HfZr4S10 (C2/m)

HfZr4S10 was built from HfSn4S10 (C2/m; itself made from SnS2 by substitution) by replacing Sn by Zr.

How was it computed?
We optimised the atoms and lattice with plane-wave r2SCAN+rVV10 in our DFT code, keeping the symmetry. We then ran G0W0@r2SCAN (VASP) on the result. For comparison we relaxed it with rVV10 (our DFT code).

Computing times, on virtual CPUs of a shared Intel Xeon server
Method | k-points | One run
r2SCAN+rVV10 (our DFT code) | 6×3×6 | 2.9 min on 2 CPUs
rVV10 (our DFT code) | 6×3×6 | 2.4 min on 1 CPU
rMS-RPBEl (VASP) | 6×3×6 | not given
r2SCAN+rVV10+SOC (our DFT code) | 6×3×6 | 4.3 min on 4 CPUs
HSE06 (our DFT code) | 4×2×4 | 2.7 min on 2 CPUs
G0W0@r2SCAN (VASP) | 4×2×4 | not given
evGW0@PBEsol (VASP) | 3×2×3 | not given
One run is the wall time to compute the 15-atom cell from scratch, at fixed geometry with those k-points, plus any analysis of its bands, orbitals and charges, which differs between methods.

The G0W0@r2SCAN gap is rough, as its basis and k-mesh aren't fully converged. The formation energy's elemental references include the S8 molecule.

What does the calculation predict?
Band gap (eV): r2SCAN+rVV10 gives 1.19, G0W0@r2SCAN gives 1.89, rVV10 gives 0.83
Formation energy (eV/atom): r2SCAN+rVV10 gives −1.879, rVV10 gives −1.702
Volume per atom (Å³): r2SCAN+rVV10 gives 22.78, rVV10 gives 23.02
Bulk modulus (GPa): rVV10 gives 39

In r2SCAN+rVV10 the gap is indirect; the valence edge is mainly S p; the conduction edge is mainly Zr d. The self-consistent evGW0@PBEsol in the program VASP gives a band gap of 1.87 eV.

What is known of its stability?
At 0 K, r2SCAN+rVV10 finds no imaginary vibration at the zone centre.

Where are the atoms?
{"space_group": "C2/m (No. 12)", "abc_angstrom": [22.363, 3.667, 8.649], "angles": [90, 105.57, 90], "sites": [["S", "4i", 0.7826, 0, 0.1809], ["S", "4i", 0.4185, 0, 0.4184], ["S", "4i", 0.1824, 0, 0.3817], ["S", "4i", 0.017, 0, 0.2212], ["S", "4i", 0.6172, 0, 0.0199], ["Zr", "4i", 0.1999, 0, 0.1003], ["Zr", "4i", 0.5998, 0, 0.3011], ["Hf", "2c", 0, 0, 0.5]]}